Relaxed structures: Cd4SeTe3

In Cd4SeTe3, every Cd atom was replaced by Mg or Zn. Each began in the structure of Cd4SeTe3, and the atoms and the lattice relaxed within its symmetry.

Cd4SeTe3 (Pmm2), relaxed in PBEsol (VASP):
{"group": "Pmm2", "cell": {"a": 4.525, "b": 9.054, "c": 6.371}, "sites": [["Cd", "1a", 0, 0, 0.9918], ["Cd", "1b", 0, 0.5, 0.0247], ["Cd", "2h", 0.5, 0.2614, 0.4914], ["Se", "1d", 0.5, 0.5, 0.2491], ["Te", "1c", 0.5, 0, 0.2511], ["Te", "2g", 0, 0.2575, 0.7503]]}

Cd4SeTe3 (Pmm2), relaxed in PBEsol+D3(BJ) (Quantum ESPRESSO):
{"group": "Pmm2", "cell": {"a": 4.478, "b": 8.961, "c": 6.298}, "sites": [["Cd", "1a", 0, 0, 0.9909], ["Cd", "1b", 0, 0.5, 0.0266], ["Cd", "2h", 0.5, 0.2618, 0.4909], ["Se", "1d", 0.5, 0.5, 0.2486], ["Te", "1c", 0.5, 0, 0.2514], ["Te", "2g", 0, 0.2581, 0.7504]]}

Cd4SeTe3 (Pmm2), relaxed in r2SCAN+D3(BJ) (VASP):
{"group": "Pmm2", "cell": {"a": 4.541, "b": 9.089, "c": 6.392}, "sites": [["Cd", "1a", 0, 0, 0.9912], ["Cd", "1b", 0, 0.5, 0.0256], ["Cd", "2h", 0.5, 0.2616, 0.4911], ["Se", "1d", 0.5, 0.5, 0.249], ["Te", "1c", 0.5, 0, 0.2512], ["Te", "2g", 0, 0.2579, 0.7503]]}

Cd4SeTe3 (Pmm2), relaxed in LDA (CP2K):
{"group": "Pmm2", "cell": {"a": 4.494, "b": 8.993, "c": 6.326}, "sites": [["Cd", "1a", 0, 0, 0.9918], ["Cd", "1b", 0, 0.5, 0.0252], ["Cd", "2h", 0.5, 0.262, 0.4911], ["Se", "1d", 0.5, 0.5, 0.2488], ["Te", "1c", 0.5, 0, 0.2514], ["Te", "2g", 0, 0.2577, 0.7503]]}

Mg4SeTe3 (Pmm2), relaxed in PBEsol (VASP):
{"group": "Pmm2", "cell": {"a": 4.467, "b": 8.956, "c": 6.284}, "sites": [["Mg", "1a", 0, 0, 0.9906], ["Mg", "1b", 0, 0.5, 0.0301], ["Mg", "2h", 0.5, 0.2652, 0.4887], ["Se", "1d", 0.5, 0.5, 0.2478], ["Te", "1c", 0.5, 0, 0.253], ["Te", "2g", 0, 0.2595, 0.7505]]}

Mg4SeTe3 (Pmm2), relaxed in PBEsol+D3(BJ) (Quantum ESPRESSO):
{"group": "Pmm2", "cell": {"a": 4.414, "b": 8.852, "c": 6.193}, "sites": [["Mg", "1a", 0, 0, 0.9899], ["Mg", "1b", 0, 0.5, 0.0312], ["Mg", "2h", 0.5, 0.2652, 0.4885], ["Se", "1d", 0.5, 0.5, 0.2473], ["Te", "1c", 0.5, 0, 0.2534], ["Te", "2g", 0, 0.2598, 0.7506]]}

Mg4SeTe3 (Pmm2), relaxed in r2SCAN+D3(BJ) (VASP):
{"group": "Pmm2", "cell": {"a": 4.451, "b": 8.926, "c": 6.263}, "sites": [["Mg", "1a", 0, 0, 0.9905], ["Mg", "1b", 0, 0.5, 0.0303], ["Mg", "2h", 0.5, 0.2652, 0.4886], ["Se", "1d", 0.5, 0.5, 0.2481], ["Te", "1c", 0.5, 0, 0.2529], ["Te", "2g", 0, 0.2594, 0.7505]]}

Mg4SeTe3 (Pmm2), relaxed in LDA (CP2K):
{"group": "Pmm2", "cell": {"a": 4.452, "b": 8.934, "c": 6.267}, "sites": [["Mg", "1a", 0, 0, 0.99], ["Mg", "1b", 0, 0.5, 0.0291], ["Mg", "2h", 0.5, 0.2667, 0.4893], ["Se", "1d", 0.5, 0.5, 0.2473], ["Te", "1c", 0.5, 0, 0.2537], ["Te", "2g", 0, 0.2594, 0.7506]]}

Zn4SeTe3 (Pmm2), relaxed in PBEsol+D3(BJ) (Quantum ESPRESSO):
{"group": "Pmm2", "cell": {"a": 4.174, "b": 8.351, "c": 5.867}, "sites": [["Se", "1d", 0.5, 0.5, 0.2487], ["Te", "1c", 0.5, 0, 0.2516], ["Te", "2g", 0, 0.258, 0.7504], ["Zn", "1a", 0, 0, 0.9914], ["Zn", "1b", 0, 0.5, 0.0271], ["Zn", "2h", 0.5, 0.2637, 0.4902]]}

Zn4SeTe3 (Pmm2), relaxed in r2SCAN+D3(BJ) (VASP):
{"group": "Pmm2", "cell": {"a": 4.221, "b": 8.455, "c": 5.945}, "sites": [["Se", "1d", 0.5, 0.5, 0.2495], ["Te", "1c", 0.5, 0, 0.2512], ["Te", "2g", 0, 0.2576, 0.7504], ["Zn", "1a", 0, 0, 0.992], ["Zn", "1b", 0, 0.5, 0.0254], ["Zn", "2h", 0.5, 0.2633, 0.4905]]}

Zn4SeTe3 (Pmm2), relaxed in LDA (CP2K):
{"group": "Pmm2", "cell": {"a": 4.191, "b": 8.384, "c": 5.895}, "sites": [["Se", "1d", 0.5, 0.5, 0.2493], ["Te", "1c", 0.5, 0, 0.2511], ["Te", "2g", 0, 0.2577, 0.7503], ["Zn", "1a", 0, 0, 0.9919], ["Zn", "1b", 0, 0.5, 0.0257], ["Zn", "2h", 0.5, 0.2634, 0.4907]]}
